Relaxed structures: BaCaAs2

In BaCaAs2, every Ca atom was replaced by Mg or Sr. Each began in the structure of BaCaAs2, and the atoms and the lattice relaxed within its symmetry.

BaCaAs2 (P-6m2), relaxed in LDA (GPAW):
{"group": "P-6m2", "cell": {"a": 4.681, "c": 6.239}, "sites": [["As", "2h", "1/3", "2/3", 0.2988], ["Ba", "1e", "2/3", "1/3", 0], ["Ca", "1b", 0, 0, 0.5]]}

BaCaAs2 (P-6m2), relaxed in vdW-DF3-opt1 (Quantum ESPRESSO):
{"group": "P-6m2", "cell": {"a": 4.728, "c": 6.331}, "sites": [["As", "2h", "1/3", "2/3", 0.2987], ["Ba", "1e", "2/3", "1/3", 0], ["Ca", "1b", 0, 0, 0.5]]}

BaMgAs2 (P-6m2), unstable to distortion according to a learned potential, relaxed in LDA (GPAW):
{"group": "P-6m2", "cell": {"a": 4.403, "c": 6.369}, "sites": [["As", "2h", "1/3", "2/3", 0.3026], ["Ba", "1e", "2/3", "1/3", 0], ["Mg", "1b", 0, 0, 0.5]]}

BaMgAs2 (P-6m2), unstable to distortion according to a learned potential, relaxed in vdW-DF3-opt1 (Quantum ESPRESSO):
{"group": "P-6m2", "cell": {"a": 4.456, "c": 6.446}, "sites": [["As", "2h", "1/3", "2/3", 0.3023], ["Ba", "1e", "2/3", "1/3", 0], ["Mg", "1b", 0, 0, 0.5]]}

BaSrAs2 (P-6m2), relaxed in LDA (GPAW):
{"group": "P-6m2", "cell": {"a": 4.872, "c": 6.166}, "sites": [["As", "2h", "1/3", "2/3", 0.2922], ["Ba", "1e", "2/3", "1/3", 0], ["Sr", "1b", 0, 0, 0.5]]}

BaSrAs2 (P-6m2), relaxed in vdW-DF3-opt1 (Quantum ESPRESSO):
{"group": "P-6m2", "cell": {"a": 4.915, "c": 6.272}, "sites": [["As", "2h", "1/3", "2/3", 0.2923], ["Ba", "1e", "2/3", "1/3", 0], ["Sr", "1b", 0, 0, 0.5]]}

BaSrAs2 (P-6m2), held on the lattice of BaCaAs2, relaxed in LDA (GPAW):
{"group": "P-6m2", "cell": {"a": 4.676, "c": 6.255}, "sites": [["As", "2h", "1/3", "2/3", 0.2943], ["Ba", "1e", "2/3", "1/3", 0], ["Sr", "1b", 0, 0, 0.5]]}

BaSrAs2 (P-6m2), held on the lattice of BaCaAs2, relaxed in vdW-DF3-opt1 (Quantum ESPRESSO):
{"group": "P-6m2", "cell": {"a": 4.724, "c": 6.344}, "sites": [["As", "2h", "1/3", "2/3", 0.294], ["Ba", "1e", "2/3", "1/3", 0], ["Sr", "1b", 0, 0, 0.5]]}
